Relaxed structures: ZrNbN2

One point defect at a time was put into ZrNbN2: Zr vacancy; Nb vacancy; Zr-on-Nb antisite. The perfect cell has 36 atoms. Its lattice was held, and the atoms relaxed.

A neutral Zr vacancy in ZrNbN2 (P-6m2), 36-atom cell, relaxed in PBE:
{"group": "R3m", "cell": {"a": 9.211, "c": 16.712}, "sites": [["N", "9b", 0.2183, 0.4366, 0.0227], ["N", "9b", 0.2184, 0.4369, 0.2], ["N", "9b", 0.2205, 0.441, 0.6916], ["N", "9b", 0.2211, 0.4423, 0.5297], ["N", "9b", 0.2214, 0.4428, 0.8639], ["N", "9b", 0.2221, 0.1111, 0.6921], ["Nb", "9b", 0.1099, 0.2197, 0.2807], ["Nb", "9b", 0.11, 0.22, 0.6095], ["Nb", "9b", 0.1105, 0.221, 0.9431], ["Zr", "3a", 0, 0, 0.1111], ["Zr", "3a", 0, 0, 0.7766], ["Zr", "18c", 0.0103, 0.3377, 0.1113]]}
